Relaxed structures: Ge2ScGaTe5

In Ge2ScGaTe5, every Te atom was replaced by S or Se. Each began in the structure of Ge2ScGaTe5, and the atoms and the lattice relaxed within its symmetry.

Ge2ScGaS5 (P3m1), unstable to distortion according to a learned potential, relaxed in rev-vdW-DF2 (VASP):
{"group": "P3m1", "cell": {"a": 3.711, "c": 15.026}, "sites": [["Ga", "1a", 0, 0, 0.6728], ["Ge", "1b", "1/3", "2/3", 0.889], ["Ge", "1c", "2/3", "1/3", 0.102], ["S", "1a", 0, 0, 0.9991], ["S", "1b", "1/3", "2/3", 0.2135], ["S", "1b", "1/3", "2/3", 0.6024], ["S", "1c", "2/3", "1/3", 0.4079], ["S", "1c", "2/3", "1/3", 0.7887], ["Sc", "1a", 0, 0, 0.3246]]}

Ge2ScGaSe5 (P3m1), unstable to distortion according to a learned potential, relaxed in rev-vdW-DF2 (VASP):
{"group": "P3m1", "cell": {"a": 3.876, "c": 15.748}, "sites": [["Ga", "1a", 0, 0, 0.6723], ["Ge", "1b", "1/3", "2/3", 0.8893], ["Ge", "1c", "2/3", "1/3", 0.1016], ["Sc", "1a", 0, 0, 0.3238], ["Se", "1a", 0, 0, 0.0005], ["Se", "1b", "1/3", "2/3", 0.214], ["Se", "1b", "1/3", "2/3", 0.5976], ["Se", "1c", "2/3", "1/3", 0.411], ["Se", "1c", "2/3", "1/3", 0.79]]}
